Relaxed structures: Hf4AuHgC2

In Hf4AuHgC2, every Hf atom was replaced by Sc, Ti, Zr or Ta. Each began in the structure of Hf4AuHgC2, and the atoms and the lattice relaxed within its symmetry.

Hf4AuHgC2 (P-6m2), relaxed in LAK (VASP):
{"group": "P-6m2", "cell": {"a": 3.318, "c": 14.546}, "sites": [["Au", "1e", "2/3", "1/3", 0], ["C", "2h", "1/3", "2/3", 0.2444], ["Hf", "2g", 0, 0, 0.156], ["Hf", "2i", "2/3", "1/3", 0.3286], ["Hg", "1b", 0, 0, 0.5]]}

Hf4AuHgC2 (P-6m2), relaxed in MS-B86bl (VASP):
{"group": "P-6m2", "cell": {"a": 3.277, "c": 14.296}, "sites": [["Au", "1e", "2/3", "1/3", 0], ["C", "2h", "1/3", "2/3", 0.245], ["Hf", "2g", 0, 0, 0.1547], ["Hf", "2i", "2/3", "1/3", 0.3309], ["Hg", "1b", 0, 0, 0.5]]}

Sc4AuHgC2 (P-6m2), relaxed in PBEsol (VASP):
{"group": "P-6m2", "cell": {"a": 3.338, "c": 14.005}, "sites": [["Au", "1e", "2/3", "1/3", 0], ["C", "2h", "1/3", "2/3", 0.2373], ["Hg", "1b", 0, 0, 0.5], ["Sc", "2g", 0, 0, 0.1528], ["Sc", "2i", "2/3", "1/3", 0.3261]]}

Sc4AuHgC2 (P-6m2), relaxed in MS-B86bl (VASP):
{"group": "P-6m2", "cell": {"a": 3.399, "c": 14.08}, "sites": [["Au", "1e", "2/3", "1/3", 0], ["C", "2h", "1/3", "2/3", 0.2376], ["Hg", "1b", 0, 0, 0.5], ["Sc", "2g", 0, 0, 0.1532], ["Sc", "2i", "2/3", "1/3", 0.3277]]}

Ti4AuHgC2 (P-6m2), relaxed in PBEsol (VASP):
{"group": "P-6m2", "cell": {"a": 3.059, "c": 13.756}, "sites": [["Au", "1e", "2/3", "1/3", 0], ["C", "2h", "1/3", "2/3", 0.2455], ["Hg", "1b", 0, 0, 0.5], ["Ti", "2g", 0, 0, 0.1615], ["Ti", "2i", "2/3", "1/3", 0.3275]]}

Ti4AuHgC2 (P-6m2), relaxed in MS-B86bl (VASP):
{"group": "P-6m2", "cell": {"a": 3.093, "c": 13.795}, "sites": [["Au", "1e", "2/3", "1/3", 0], ["C", "2h", "1/3", "2/3", 0.2454], ["Hg", "1b", 0, 0, 0.5], ["Ti", "2g", 0, 0, 0.1598], ["Ti", "2i", "2/3", "1/3", 0.328]]}

Zr4AuHgC2 (P-6m2), relaxed in PBEsol (VASP):
{"group": "P-6m2", "cell": {"a": 3.306, "c": 14.37}, "sites": [["Au", "1e", "2/3", "1/3", 0], ["C", "2h", "1/3", "2/3", 0.2442], ["Hg", "1b", 0, 0, 0.5], ["Zr", "2g", 0, 0, 0.1543], ["Zr", "2i", "2/3", "1/3", 0.3307]]}

Zr4AuHgC2 (P-6m2), relaxed in MS-B86bl (VASP):
{"group": "P-6m2", "cell": {"a": 3.338, "c": 14.441}, "sites": [["Au", "1e", "2/3", "1/3", 0], ["C", "2h", "1/3", "2/3", 0.2443], ["Hg", "1b", 0, 0, 0.5], ["Zr", "2g", 0, 0, 0.1538], ["Zr", "2i", "2/3", "1/3", 0.3306]]}

Ta4AuHgC2 (P-6m2), relaxed in PBEsol (VASP):
{"group": "P-6m2", "cell": {"a": 3.131, "c": 13.972}, "sites": [["Au", "1e", "2/3", "1/3", 0], ["C", "2h", "1/3", "2/3", 0.2454], ["Hg", "1b", 0, 0, 0.5], ["Ta", "2g", 0, 0, 0.1598], ["Ta", "2i", "2/3", "1/3", 0.3296]]}

Ta4AuHgC2 (P-6m2), relaxed in LAK (VASP):
{"group": "P-6m2", "cell": {"a": 3.178, "c": 14.288}, "sites": [["Au", "1e", "2/3", "1/3", 0], ["C", "2h", "1/3", "2/3", 0.2443], ["Hg", "1b", 0, 0, 0.5], ["Ta", "2g", 0, 0, 0.1603], ["Ta", "2i", "2/3", "1/3", 0.3274]]}

Ta4AuHgC2 (P-6m2), relaxed in MS-B86bl (VASP):
{"group": "P-6m2", "cell": {"a": 3.14, "c": 14.008}, "sites": [["Au", "1e", "2/3", "1/3", 0], ["C", "2h", "1/3", "2/3", 0.2452], ["Hg", "1b", 0, 0, 0.5], ["Ta", "2g", 0, 0, 0.1598], ["Ta", "2i", "2/3", "1/3", 0.3293]]}

Ta4AuHgC2 (P-6m2), held on the lattice of Hf4AuHgC2, relaxed in r2SCAN (VASP):
{"group": "P-6m2", "cell": {"a": 3.287, "c": 14.294}, "sites": [["Au", "1e", "2/3", "1/3", 0], ["C", "2h", "1/3", "2/3", 0.2428], ["Hg", "1b", 0, 0, 0.5], ["Ta", "2g", 0, 0, 0.1624], ["Ta", "2i", "2/3", "1/3", 0.3211]]}

Ta4AuHgC2 (P-6m2), held on the lattice of Hf4AuHgC2, relaxed in PBEsol (VASP):
{"group": "P-6m2", "cell": {"a": 3.258, "c": 14.242}, "sites": [["Au", "1e", "2/3", "1/3", 0], ["C", "2h", "1/3", "2/3", 0.2432], ["Hg", "1b", 0, 0, 0.5], ["Ta", "2g", 0, 0, 0.1613], ["Ta", "2i", "2/3", "1/3", 0.3233]]}

Ta4AuHgC2 (P-6m2), held on the lattice of Hf4AuHgC2, relaxed in MS-B86bl (VASP):
{"group": "P-6m2", "cell": {"a": 3.277, "c": 14.296}, "sites": [["Au", "1e", "2/3", "1/3", 0], ["C", "2h", "1/3", "2/3", 0.2425], ["Hg", "1b", 0, 0, 0.5], ["Ta", "2g", 0, 0, 0.162], ["Ta", "2i", "2/3", "1/3", 0.321]]}
